Tetragonal CeCoNiAs2 from first principles

This crystal was modelled from LaCoNiAs2 (P4/nmm) by replacing La by Ce.

VASP relaxed the cell in r2SCAN, with PBE PAW potentials (Co, Ni, As, Ce), a 500 eV cutoff, Gaussian smearing of 0.1 eV. A copy was also relaxed with PBEsol (VASP), the machine-learned potential MACE-MPA-0 and SOGGA (VASP).

Computing times, on virtual CPUs of a shared AMD EPYC server
Method | k-points | One run
r2SCAN (VASP) | 8×8×4 | not given
r2SCAN (GPAW) | 8×8×4 | 7.2 min on 8 CPUs
PBEsol (VASP) | 8×8×4 | not given
SOGGA (VASP) | 8×8×4 | not given
MACE-MPA-0 | n/a | under 1 s on 1 CPU
One run is the wall time to compute the 10-atom cell from scratch, at fixed geometry with those k-points, plus any analysis of its bands, orbitals and charges, which differs between methods.

The properties listed below are for a state with no moment on Co or Ni. SOGGA is a GGA for solids, which keeps the gradient expansion to second order. The density of states is a broadened average over interpolated bands, and can be 20% or more from the value at the Fermi level itself.

The crystal is tetragonal (P4/nmm). Its primitive cell in extended XYZ format, in Å:
10
Lattice="4.1712 0 0 0 4.1712 0 0 0 9.1686" pbc="T T T"
Co 2.086 0 5.614
Co 0 2.086 3.554
Ni 0 0 0
Ni 2.086 2.086 0
As 0 0 4.584
As 2.086 2.086 4.584
As 2.086 0 7.944
As 0 2.086 1.224
Ce 2.086 0 2.278
Ce 0 2.086 6.89

Property | r2SCAN | PBEsol | MACE-MPA-0 | SOGGA
Formation energy (eV/atom) | −0.853 | −0.870 | −0.818 | −0.890
Volume per atom (Å³) | 15.95 | 15.60 | 16.27 | 15.40
Density of states at E_F (states/eV per atom) | 0.65 | 0.81 | n/a | 0.76

It has no band gap in r2SCAN, and the states at the Fermi level are mainly Ce f. In GPAW, r2SCAN gives a density of states at E_F of 0.73 states/eV per atom.

At 0 K, MACE-MPA-0 finds it unstable, with imaginary vibration at the zone centre (down to 43i cm⁻¹).